Ca2PtNiGe2 (P-4m2)

Ca2PtNiGe2 was built from Ca2RuNiGe2 (P-4m2) by replacing Ru by Pt.

How was it computed?
We optimised the atoms and lattice with plane-wave r2SCAN in our DFT code, keeping the symmetry. For comparison we relaxed it with the hybrid HSE06 (our DFT code).

Computing times, on virtual CPUs of a shared AMD EPYC server
Method | k-points | One run
r2SCAN (our DFT code) | 9×9×6 | 70 s on 1 CPU
r2SCAN+rVV10 (our DFT code) | 9×9×6 | 50 s on 1 CPU
MS-B86bl (VASP) | 9×9×6 | not given
HSE06 (our DFT code) | 7×7×5 | 72 s on 4 CPUs
HISS (our DFT code) | 7×7×5 | 54 s on 4 CPUs
PBEsol+DMFT (w2dynamics) | 10×10×6 | not given
One run is the wall time to compute the 6-atom cell from scratch, at fixed geometry with those k-points, plus any analysis of its bands, orbitals and charges, which differs between methods. DMFT's k-points and times are for primitive cells, which can have fewer atoms, and one run covers its bands and all the iterations of its loop.

The properties listed below are for a state with no moment on Ni. The plasma energy is the unscreened one, from the bands' slopes on the Fermi surface, which was sampled on a fine grid of its own, and not on the k-mesh. It is not the plasmon's energy, which is shifted by transitions between bands. Among metals that have been measured, Drude fits to optical data mostly come within 10% of such values for simple and noble metals. They are up to about 40% lower for transition metals and their compounds, and lower still for strongly correlated ones. The mean over directions is a root mean square, and can be far from the value in any one direction: here the values in the basal plane and along c differ by a factor of up to 1.7. Spin-orbit coupling can matter with Pt: in tests on metals with 5d elements, it lowered the plasma energy by 5% typically and 17% at most. The product ρλ of resistivity and mean free path follows from the Fermi surface alone, which was sampled on a fine grid of its own, and not on the k-mesh. It assumes one mean free path λ for all electrons, and gives neither ρ nor λ by itself. The smaller it is, the less resistivity a thin film's or wire's surfaces add. As a guide to real films it is rough: among metals that have been measured, fits to resistivity against thickness match it for some, and are larger for most, at times tenfold. The mean over directions is a harmonic one, and can be far from the value in any one direction: here the values in the basal plane and along c differ by a factor of up to 3.2. Spin-orbit coupling can matter with Pt: in tests on W and Pt, it raised ρλ by 10 to 25%. HSE06 tends to make a metal's bands too wide and its moments too large, so a GGA is often nearer to measurement.

Where are the atoms?
{"space_group": "P-4m2 (No. 115)", "abc_angstrom": [4.246, 4.246, 6.702], "angles": [90, 90, 90], "sites": [["Ca", "2g", 0, 0.5, 0.3221], ["Ni", "1a", 0, 0, 0], ["Ge", "2g", 0.5, 0, 0.1988], ["Pt", "1b", 0.5, 0.5, 0]]}

What is known of its stability?
At 0 K, PBEsol in the program VASP finds no imaginary vibration at the zone centre.

What does the calculation predict?
Property | Method and value
Formation energy (eV/atom) | r2SCAN gives −0.674, HSE06 gives −0.653
Volume per atom (Å³) | r2SCAN gives 20.14, HSE06 gives 20.39
Drude plasma energy (mean over directions), in eV | r2SCAN gives 4.11
Resistivity times mean free path, ρλ (mean over directions), in 10⁻¹⁶ Ω m² | r2SCAN gives 13.1

It has no band gap in r2SCAN. It has none in HSE06 or HISS either. Dynamical mean-field theory (PBEsol+DMFT in w2dynamics; U = 8.5 eV and J = 0.93 eV on Ni d) describes the paramagnet at 600 K. Such results depend on U and J. The paramagnet is a Fermi liquid. It has a mass enhancement of 1.2 and no large unscreened d moment.